Computed properties of HfV2NbN4 (P-6m2)

HfV2NbN4 was derived from HfZr2NbN4 (P-6m2; itself made from ZrN by substitution) by replacing Zr by V.

Method
The DFT code relaxed the cell in PBEsol, with the DFT code's soft PAW datasets, plane waves to 420 eV, Gaussian smearing of 0.1 eV. A copy was also relaxed with the machine-learned potential PET-OMAD-S.

Computing times, on virtual CPUs of a shared Intel Xeon (Granite Rapids) server
Method | k-points | One run
PBEsol | 15×15×4 | 1.7 min on 1 CPU
r2SCAN | 15×15×4 | 79 s on 1 CPU
PET-OMAD-S | n/a | under 1 s on 1 CPU
One run is the wall time to compute the 8-atom cell from scratch, at fixed geometry with those k-points, plus any analysis of its bands, orbitals and charges, which differs between methods.

The density of states is a broadened average over interpolated bands, and can be 20% or more from the value at the Fermi level itself.

Structure
data_HfV2NbN4
_symmetry_space_group_name_H-M 'P-6m2'
_symmetry_Int_Tables_number 187
_cell_length_a 2.899
_cell_length_b 2.899
_cell_length_c 10.608
_cell_angle_alpha 90
_cell_angle_beta 90
_cell_angle_gamma 120
loop_
_atom_site_label
_atom_site_fract_x
_atom_site_fract_y
_atom_site_fract_z
N1 0.6667 0.3333 0.1312
N2 0.6667 0.3333 0.3642
V1 0.3333 0.6667 0.2501
Nb1 0 0 0
Hf1 0 0 0.5

Properties
Property | PBEsol | PET-OMAD-S
Formation energy (eV/atom) | −1.309 | −1.373
Volume per atom (Å³) | 9.65 | 9.62
Bulk modulus (GPa) | 317 | 292
Density of states at E_F (states/eV per atom) | 0.27 | n/a
Shear modulus (GPa) | 185 | 156
Debye temperature from elasticity (K) | 696 | 639
Highest phonon at Γ (cm⁻¹) | 689 | 697

It has no band gap in PBEsol.

Stability
At 0 K, PBEsol finds no imaginary vibration in a supercell of 144 atoms.